Relaxed structures: HfZrCN

In HfZrCN, every N atom was replaced by B or O. Each began in the structure of HfZrCN, and the atoms and the lattice relaxed within its symmetry.

HfZrCN (P4/mmm), relaxed in r2SCAN (VASP):
{"group": "P4/mmm", "cell": {"a": 3.263, "c": 4.605}, "sites": [["C", "1b", 0, 0, 0.5], ["Hf", "1a", 0, 0, 0], ["N", "1c", 0.5, 0.5, 0], ["Zr", "1d", 0.5, 0.5, 0.5]]}

HfZrCN (P4/mmm), relaxed in LDA (VASP):
{"group": "P4/mmm", "cell": {"a": 3.222, "c": 4.553}, "sites": [["C", "1b", 0, 0, 0.5], ["Hf", "1a", 0, 0, 0], ["N", "1c", 0.5, 0.5, 0], ["Zr", "1d", 0.5, 0.5, 0.5]]}

HfZrCN (P4/mmm), relaxed in OFR2 (VASP):
{"group": "P4/mmm", "cell": {"a": 3.252, "c": 4.591}, "sites": [["C", "1b", 0, 0, 0.5], ["Hf", "1a", 0, 0, 0], ["N", "1c", 0.5, 0.5, 0], ["Zr", "1d", 0.5, 0.5, 0.5]]}

HfZrCB (P4/mmm), relaxed in PBEsol (Quantum ESPRESSO):
{"group": "P4/mmm", "cell": {"a": 3.345, "c": 4.714}, "sites": [["B", "1c", 0.5, 0.5, 0], ["C", "1b", 0, 0, 0.5], ["Hf", "1a", 0, 0, 0], ["Zr", "1d", 0.5, 0.5, 0.5]]}

HfZrCB (P4/mmm), relaxed in LDA (VASP):
{"group": "P4/mmm", "cell": {"a": 3.325, "c": 4.686}, "sites": [["B", "1c", 0.5, 0.5, 0], ["C", "1b", 0, 0, 0.5], ["Hf", "1a", 0, 0, 0], ["Zr", "1d", 0.5, 0.5, 0.5]]}

HfZrCB (P4/mmm), relaxed in OFR2 (VASP):
{"group": "P4/mmm", "cell": {"a": 3.359, "c": 4.733}, "sites": [["B", "1c", 0.5, 0.5, 0], ["C", "1b", 0, 0, 0.5], ["Hf", "1a", 0, 0, 0], ["Zr", "1d", 0.5, 0.5, 0.5]]}

HfZrCO (P4/mmm), relaxed in r2SCAN (VASP):
{"group": "P4/mmm", "cell": {"a": 3.268, "c": 4.578}, "sites": [["C", "1b", 0, 0, 0.5], ["Hf", "1a", 0, 0, 0], ["O", "1c", 0.5, 0.5, 0], ["Zr", "1d", 0.5, 0.5, 0.5]]}

HfZrCO (P4/mmm), relaxed in LDA (VASP):
{"group": "P4/mmm", "cell": {"a": 3.222, "c": 4.529}, "sites": [["C", "1b", 0, 0, 0.5], ["Hf", "1a", 0, 0, 0], ["O", "1c", 0.5, 0.5, 0], ["Zr", "1d", 0.5, 0.5, 0.5]]}

HfZrCO (P4/mmm), relaxed in OFR2 (VASP):
{"group": "P4/mmm", "cell": {"a": 3.255, "c": 4.565}, "sites": [["C", "1b", 0, 0, 0.5], ["Hf", "1a", 0, 0, 0], ["O", "1c", 0.5, 0.5, 0], ["Zr", "1d", 0.5, 0.5, 0.5]]}

HfZrCO (P4/mmm), held on the lattice of HfZrCN, relaxed in r2SCAN (VASP):
{"group": "P4/mmm", "cell": {"a": 3.263, "c": 4.605}, "sites": [["C", "1b", 0, 0, 0.5], ["Hf", "1a", 0, 0, 0], ["O", "1c", 0.5, 0.5, 0], ["Zr", "1d", 0.5, 0.5, 0.5]]}

HfZrCO (P4/mmm), held on the lattice of HfZrCN, relaxed in LDA (VASP):
{"group": "P4/mmm", "cell": {"a": 3.222, "c": 4.552}, "sites": [["C", "1b", 0, 0, 0.5], ["Hf", "1a", 0, 0, 0], ["O", "1c", 0.5, 0.5, 0], ["Zr", "1d", 0.5, 0.5, 0.5]]}

HfZrCO (P4/mmm), held on the lattice of HfZrCN, relaxed in OFR2 (VASP):
{"group": "P4/mmm", "cell": {"a": 3.252, "c": 4.591}, "sites": [["C", "1b", 0, 0, 0.5], ["Hf", "1a", 0, 0, 0], ["O", "1c", 0.5, 0.5, 0], ["Zr", "1d", 0.5, 0.5, 0.5]]}
